Relaxed structures: Hg3ZnTe4

A uniaxial stress strained Hg3ZnTe4 along [100]. Positive strain is tensile. Indices refer to the conventional cell of the ordered crystal (Pm). On the hexagonal axes of the simpler crystal in which Zn and Hg aren't told apart, [100] is of the type <0001>. The atoms and the rest of the lattice relaxed, so that the only stress is the imposed one.

Hg3ZnTe4 (Pm), relaxed in GAM (VASP):
{"group": "Pm", "cell": {"a": 7.77, "b": 4.713, "c": 8.184, "beta": 90.04}, "sites": [["Hg", "1a", 0.0002, 0, 0.658], ["Hg", "1b", 0.498, 0.5, 0.8354], ["Hg", "1b", 0.9942, 0.5, 0.1717], ["Te", "1a", 0.1471, 0, 0.3302], ["Te", "1a", 0.6215, 0, 0.6517], ["Te", "1b", 0.1202, 0.5, 0.8346], ["Te", "1b", 0.6158, 0.5, 0.1822], ["Zn", "1a", 0.5029, 0, 0.3362]]}

Hg3ZnTe4 (Pm), relaxed in r2SCAN+D3(BJ)-ATM (our DFT code):
{"group": "Pm", "cell": {"a": 7.463, "b": 4.525, "c": 7.855, "beta": 90.03}, "sites": [["Hg", "1a", 0.0011, 0, 0.6586], ["Hg", "1b", 0.5, 0.5, 0.8351], ["Hg", "1b", 0.9914, 0.5, 0.1736], ["Te", "1a", 0.1472, 0, 0.3296], ["Te", "1a", 0.6221, 0, 0.651], ["Te", "1b", 0.1212, 0.5, 0.8363], ["Te", "1b", 0.6142, 0.5, 0.1819], ["Zn", "1a", 0.5027, 0, 0.3338]]}

Hg3ZnTe4 (Pm), -1.2% uniaxial strain along [100], relaxed in r2SCAN (our DFT code):
{"group": "Pm", "cell": {"a": 7.41, "b": 4.563, "c": 7.922, "beta": 90.02}, "sites": [["Hg", "1a", 0.0026, 0, 0.659], ["Hg", "1b", 0.5022, 0.5, 0.8354], ["Hg", "1b", 0.9936, 0.5, 0.1729], ["Te", "1a", 0.1452, 0, 0.3298], ["Te", "1a", 0.6204, 0, 0.651], ["Te", "1b", 0.1199, 0.5, 0.8359], ["Te", "1b", 0.613, 0.5, 0.1821], ["Zn", "1a", 0.5032, 0, 0.3339]]}

Hg3ZnTe4 (Pm), -1.2% uniaxial strain along [100], relaxed in PBEsol (our DFT code):
{"group": "Pm", "cell": {"a": 7.335, "b": 4.524, "c": 7.853, "beta": 90.0}, "sites": [["Hg", "1a", 0.0024, 0, 0.659], ["Hg", "1b", 0.5025, 0.5, 0.8358], ["Hg", "1b", 0.9941, 0.5, 0.1723], ["Te", "1a", 0.1445, 0, 0.3297], ["Te", "1a", 0.6201, 0, 0.6517], ["Te", "1b", 0.12, 0.5, 0.8357], ["Te", "1b", 0.6128, 0.5, 0.182], ["Zn", "1a", 0.5035, 0, 0.3338]]}

Hg3ZnTe4 (Pm), -2.4% uniaxial strain along [100], relaxed in r2SCAN (our DFT code):
{"group": "Pm", "cell": {"a": 7.32, "b": 4.58, "c": 7.944, "beta": 90.0}, "sites": [["Hg", "1a", 0.0042, 0, 0.6592], ["Hg", "1b", 0.5044, 0.5, 0.8358], ["Hg", "1b", 0.9953, 0.5, 0.1725], ["Te", "1a", 0.1436, 0, 0.3296], ["Te", "1a", 0.6186, 0, 0.6511], ["Te", "1b", 0.1184, 0.5, 0.8356], ["Te", "1b", 0.6114, 0.5, 0.1824], ["Zn", "1a", 0.5042, 0, 0.3339]]}

Hg3ZnTe4 (Pm), -2.4% uniaxial strain along [100], relaxed in PBEsol (our DFT code):
{"group": "Pm", "cell": {"a": 7.246, "b": 4.541, "c": 7.88, "beta": 90.0}, "sites": [["Hg", "1a", 0.0042, 0, 0.341], ["Hg", "1b", 0.5046, 0.5, 0.1639], ["Hg", "1b", 0.9957, 0.5, 0.828], ["Te", "1a", 0.1429, 0, 0.6705], ["Te", "1a", 0.6184, 0, 0.3482], ["Te", "1b", 0.1184, 0.5, 0.1645], ["Te", "1b", 0.6111, 0.5, 0.8178], ["Zn", "1a", 0.5048, 0, 0.6661]]}

Hg3ZnTe4 (Pm), -3.6% uniaxial strain along [100], relaxed in r2SCAN (our DFT code):
{"group": "Pm", "cell": {"a": 7.23, "b": 4.598, "c": 7.97, "beta": 90.01}, "sites": [["Hg", "1a", 0.0059, 0, 0.3409], ["Hg", "1b", 0.5067, 0.5, 0.1636], ["Hg", "1b", 0.9972, 0.5, 0.8282], ["Te", "1a", 0.1418, 0, 0.6707], ["Te", "1a", 0.6166, 0, 0.3487], ["Te", "1b", 0.1168, 0.5, 0.1649], ["Te", "1b", 0.6097, 0.5, 0.8171], ["Zn", "1a", 0.5053, 0, 0.666]]}

Hg3ZnTe4 (Pm), -3.6% uniaxial strain along [100], relaxed in PBEsol (our DFT code):
{"group": "Pm", "cell": {"a": 7.157, "b": 4.558, "c": 7.906, "beta": 90.01}, "sites": [["Hg", "1a", 0.0061, 0, 0.341], ["Hg", "1b", 0.5071, 0.5, 0.1633], ["Hg", "1b", 0.9976, 0.5, 0.8286], ["Te", "1a", 0.1411, 0, 0.6707], ["Te", "1a", 0.6162, 0, 0.348], ["Te", "1b", 0.1167, 0.5, 0.1649], ["Te", "1b", 0.6091, 0.5, 0.8174], ["Zn", "1a", 0.506, 0, 0.666]]}

Hg3ZnTe4 (Pm), -3.6% uniaxial strain along [100], relaxed in GAM (VASP):
{"group": "Pm", "cell": {"a": 7.49, "b": 4.756, "c": 8.255, "beta": 90.04}, "sites": [["Hg", "1a", 0.0044, 0, 0.6589], ["Hg", "1b", 0.5034, 0.5, 0.8356], ["Hg", "1b", 0.9981, 0.5, 0.1715], ["Te", "1a", 0.1433, 0, 0.3302], ["Te", "1a", 0.6176, 0, 0.6509], ["Te", "1b", 0.1169, 0.5, 0.835], ["Te", "1b", 0.6122, 0.5, 0.1826], ["Zn", "1a", 0.5041, 0, 0.3352]]}

Hg3ZnTe4 (Pm), -3.6% uniaxial strain along [100], relaxed in r2SCAN+D3(BJ)-ATM (our DFT code):
{"group": "Pm", "cell": {"a": 7.195, "b": 4.575, "c": 7.931, "beta": 90.01}, "sites": [["Hg", "1a", 0.006, 0, 0.3411], ["Hg", "1b", 0.5073, 0.5, 0.1632], ["Hg", "1b", 0.9968, 0.5, 0.8282], ["Te", "1a", 0.1418, 0, 0.671], ["Te", "1a", 0.6164, 0, 0.3487], ["Te", "1b", 0.1168, 0.5, 0.1648], ["Te", "1b", 0.6093, 0.5, 0.8168], ["Zn", "1a", 0.5055, 0, 0.6661]]}

Hg3ZnTe4 (Pm), -3.6% uniaxial strain along [100], other dimensions held, relaxed in r2SCAN (our DFT code):
{"group": "Pm", "cell": {"a": 7.23, "b": 4.546, "c": 7.902, "beta": 90.02}, "sites": [["Hg", "1a", 0.0049, 0, 0.6587], ["Hg", "1b", 0.506, 0.5, 0.8366], ["Hg", "1b", 0.9956, 0.5, 0.1721], ["Te", "1a", 0.1431, 0, 0.3295], ["Te", "1a", 0.6175, 0, 0.6509], ["Te", "1b", 0.1177, 0.5, 0.8358], ["Te", "1b", 0.6102, 0.5, 0.1828], ["Zn", "1a", 0.505, 0, 0.3337]]}

Hg3ZnTe4 (Pm), -3.6% uniaxial strain along [100], other dimensions held, relaxed in PBEsol (our DFT code):
{"group": "Pm", "cell": {"a": 7.157, "b": 4.509, "c": 7.827, "beta": 90.01}, "sites": [["Hg", "1a", 0.0051, 0, 0.6582], ["Hg", "1b", 0.5061, 0.5, 0.8371], ["Hg", "1b", 0.9957, 0.5, 0.1716], ["Te", "1a", 0.1427, 0, 0.3287], ["Te", "1a", 0.6173, 0, 0.652], ["Te", "1b", 0.1176, 0.5, 0.8353], ["Te", "1b", 0.6097, 0.5, 0.1831], ["Zn", "1a", 0.5058, 0, 0.3341]]}
